Relaxed structures: ZrO2

The amount of N in strained ZrO2 was varied, by putting it in place of one O atom in cells of 24, 12 and 6 atoms. In each cell the atoms and the lattice normal to the strained plane relaxed.

ZrO2 (Ccce), under -3.6% of biaxial strain in the (110) plane, relaxed in PBE (Quantum ESPRESSO):
{"group": "Ccce", "origin": 2, "cell": {"a": 4.939, "b": 5.197, "c": 5.09}, "sites": [["O", "8h", 0.25, 0, 0.0436], ["Zr", "4b", 0, 0.25, 0.75]]}

N substituting for O in ZrO2 (Ccce), under -3.6% of biaxial strain in the (110) plane, 6.25% N, spin-polarized, relaxed in PBE (Quantum ESPRESSO):
24
Lattice="-5.0902 -4.9389 -0.0062 -5.0902 4.9389 0.0062 0 -4.9455 -5.2319" pbc="T T T"
Zr -7.621 -7.393 -5.225
Zr -5.094 -0.03 -5.212
O -3.614 -6.184 -3.935
O -6.172 -6.112 -3.93
O -9.144 -3.709 -3.924
N -6.52 -3.709 -3.924
O -3.96 -3.709 -3.924
O -1.464 -3.709 -3.924
O -6.172 -1.307 -3.918
O -3.614 -1.234 -3.913
Zr -5.094 -7.388 -2.636
Zr -5.07 -2.538 -2.6
Zr -7.621 -0.025 -2.623
Zr -2.581 0.013 -2.581
O -6.152 1.23 -1.36
O -6.152 -3.703 -1.256
O -3.616 -3.732 -1.321
O -9.128 -1.236 -1.308
O -6.576 -1.236 -1.308
O -4.04 -1.236 -1.308
O -1.494 -1.236 -1.308
O -3.616 1.259 -1.295
Zr -2.581 -2.486 -0.035
Zr -5.07 0.066 -0.016

N substituting for O in ZrO2 (Ccce), under -3.6% of biaxial strain in the (110) plane, 12.5% N, spin-polarized, relaxed in PBE (Quantum ESPRESSO):
12
Lattice="0 -4.9389 0.0067 0 0.0071 -5.2612 5.0902 2.4659 2.6272" pbc="T T T"
Zr 0 -0.008 -5.24
O 1.075 -3.699 -3.941
O 1.475 -1.229 -3.944
Zr 0 -2.451 -2.648
Zr 2.542 0.011 -2.614
O 1.476 -3.702 -1.31
O 1.051 -1.233 -1.314
O 3.615 -1.233 -1.314
O 4.029 1.236 -1.317
Zr 2.542 -2.477 -0.013
O 4.019 -1.236 1.317
N 3.626 1.233 1.314

N substituting for O in ZrO2 (Ccce), under -3.6% of biaxial strain in the (110) plane, 25% N, spin-polarized, relaxed in PBE (Quantum ESPRESSO):
6
Lattice="0 2.4764 -2.6713 0 2.4625 2.6584 5.0902 0 0" pbc="T T T"
O 1.464 1.238 -1.336
O 4.02 1.238 -1.336
Zr 5.087 0 0
Zr 2.538 2.469 -0.006
O 1.069 1.231 1.329
N 3.639 1.231 1.329
